Relaxed structures: Nb2MoCo

Films of Nb2MoCo with (110) faces were cut to different thicknesses. Each has the bulk's composition, and bare surfaces. The in-plane lattice was held at the bulk's, and all atoms relaxed.

Nb2MoCo (Fm-3m), spin-polarized, relaxed in r2SCAN:
{"group": "Fm-3m", "cell": {"a": 6.31}, "sites": [["Co", "4b", 0, 0, 0.5], ["Mo", "4a", 0, 0, 0], ["Nb", "8c", 0.25, 0.25, 0.25]]}

The (110) surface of Nb2MoCo (Fm-3m), 4.4 Å film, spin-polarized, relaxed in PBEsol:
8
Lattice="4.4123 0 0 0 6.2399 0 0 0 15.2058" pbc="T T F"
Nb 0 1.528 6.558
Mo 2.206 3.12 6.596
Nb 0 4.712 6.558
Co 2.206 0 6.762
Co 0 3.12 8.444
Mo 0 0 8.61
Nb 2.206 1.592 8.648
Nb 2.206 4.647 8.648

The (110) surface of Nb2MoCo (Fm-3m), 4.4 Å film, spin-polarized, relaxed in r2SCAN (doubtful):
8
Lattice="4.4619 0 0 0 6.31 0 0 0 15.2058" pbc="T T F"
Nb 0 1.515 6.54
Nb 0 4.795 6.54
Mo 2.231 3.155 6.618
Co 2.231 0 6.741
Co 0 3.155 8.465
Mo 0 0 8.588
Nb 2.231 1.64 8.666
Nb 2.231 4.67 8.666

The (110) surface of Nb2MoCo (Fm-3m), 6.6 Å film, spin-polarized, relaxed in PBEsol:
12
Lattice="4.4123 0 0 0 6.2399 0 0 0 17.4117" pbc="T T F"
Nb 0 1.551 6.524
Nb 0 4.689 6.524
Mo 2.206 3.12 6.562
Co 2.206 0 6.744
Mo 0 0 8.706
Nb 2.206 1.603 8.706
Co 0 3.12 8.706
Nb 2.206 4.637 8.706
Co 2.206 0 10.668
Nb 0 1.551 10.888
Mo 2.206 3.12 10.85
Nb 0 4.689 10.888

The (110) surface of Nb2MoCo (Fm-3m), 6.6 Å film, spin-polarized, relaxed in r2SCAN (doubtful):
12
Lattice="4.4619 0 0 0 6.31 0 0 0 17.4117" pbc="T T F"
Nb 0 1.571 6.499
Mo 2.231 3.155 6.531
Nb 0 4.739 6.499
Co 2.231 0 6.657
Mo 0 0 8.706
Nb 2.231 1.622 8.706
Co 0 3.155 8.706
Nb 2.231 4.688 8.706
Co 2.231 0 10.754
Nb 0 1.571 10.913
Mo 2.231 3.155 10.881
Nb 0 4.739 10.913

The (110) surface of Nb2MoCo (Fm-3m), 8.8 Å film, spin-polarized, relaxed in PBEsol:
16
Lattice="4.4123 0 0 0 6.2399 0 0 0 19.6175" pbc="T T F"
Nb 0 1.55 6.526
Nb 0 4.69 6.526
Mo 2.206 3.12 6.588
Co 2.206 0 6.735
Mo 0 0 8.708
Nb 2.206 1.579 8.682
Co 0 3.12 8.701
Nb 2.206 4.661 8.682
Co 2.206 0 10.916
Nb 0 1.541 10.936
Mo 2.206 3.12 10.91
Nb 0 4.699 10.936
Co 0 3.12 12.883
Mo 0 0 13.029
Nb 2.206 1.57 13.091
Nb 2.206 4.67 13.091

The (110) surface of Nb2MoCo (Fm-3m), 8.8 Å film, spin-polarized, relaxed in r2SCAN (doubtful):
16
Lattice="4.4619 0 0 0 6.31 0 0 0 19.6175" pbc="T T F"
Nb 0 1.569 6.495
Mo 2.231 3.155 6.543
Nb 0 4.741 6.495
Co 2.231 0 6.64
Mo 0 0 8.676
Nb 2.231 1.6 8.672
Co 0 3.155 8.698
Nb 2.231 4.71 8.672
Co 2.231 0 10.92
Nb 0 1.555 10.946
Mo 2.231 3.155 10.942
Nb 0 4.755 10.946
Co 0 3.155 12.978
Mo 0 0 13.074
Nb 2.231 1.586 13.123
Nb 2.231 4.724 13.123
